Relaxed structures: Li2TiWO6

One point defect at a time was put into Li2TiWO6: Li-on-Ti antisite; W vacancy. The perfect cell has 40 atoms. Its lattice was held, and the atoms relaxed.

A neutral Li-on-Ti antisite in Li2TiWO6 (R3), 40-atom cell, spin-polarized, relaxed in PBE (Quantum ESPRESSO) (doubtful: the result may have an error that comes from the set-up or the analysis):
{"group": "R3", "cell": {"a": 10.215, "c": 13.71}, "sites": [["Li", "3a", 0, 0, 0.2177], ["Li", "3a", 0, 0, 0.5159], ["Li", "3a", 0, 0, 0.7092], ["Li", "9b", 0.0004, 0.5047, 0.7238], ["Li", "9b", 0.0018, 0.5072, 0.2155], ["O", "9b", 0.0087, 0.3196, 0.2619], ["O", "9b", 0.024, 0.6675, 0.4381], ["O", "9b", 0.0256, 0.1849, 0.4321], ["O", "9b", 0.0291, 0.8591, 0.9369], ["O", "9b", 0.1425, 0.4664, 0.4346], ["O", "9b", 0.1508, 0.6713, 0.9418], ["O", "9b", 0.1593, 0.0199, 0.1014], ["O", "9b", 0.1648, 0.1539, 0.6101], ["Ti", "9b", 0.168, 0.337, 0.8314], ["W", "3a", 0, 0, 0.0021], ["W", "9b", 0.1686, 0.3376, 0.3326]]}

A neutral W vacancy in Li2TiWO6 (R3), 40-atom cell, relaxed in PBE (Quantum ESPRESSO):
39
Lattice="-4.5698 -5.1077 -2.949 4.5698 -5.1077 2.949 -4.5698 0 5.8979" pbc="T T T"
O -3.644 -4.609 -1.783
Ti -2.261 -7.681 -1.321
O -1.39 -3.509 -0.244
O -1.367 -8.524 -0.149
O -3.729 -7.094 0.05
W -0.084 -5.004 -0.041
Li -2.949 -5.229 0.115
O 0.851 -4.029 1.215
O -6.023 -6.096 1.291
O -1.419 -5.653 1.395
O -1.437 -0.722 1.433
Li -0.826 -7.586 1.451
Li -0.822 -2.547 1.479
O -3.723 -4.148 1.662
O -3.751 -1.565 2.669
O 0.825 -7.188 2.815
O -3.749 -6.606 2.769
Li 2.254 -5.083 2.848
O -6.044 -3.173 2.789
Ti -2.244 -0.078 2.783
Li -5.312 -5.057 2.92
Ti -2.262 -5.054 2.918
O -8.241 -5.218 2.976
O -1.447 -8.591 3.153
O -1.404 -3.457 3.186
O -1.4 -6.104 4.165
W -0.093 -7.691 4.339
Li -2.978 -2.537 4.287
Li -2.905 -7.422 4.407
O -3.711 -4.442 4.377
W -0.122 -2.515 4.505
O -6.024 -5.959 4.636
O 0.775 -4.1 4.89
Li -0.876 -5.082 5.78
O -1.489 -3.09 5.838
O -3.707 -1.423 6.011
O -3.77 -6.645 6.06
Ti -2.244 -7.491 7.272
O -1.43 -6.009 7.355
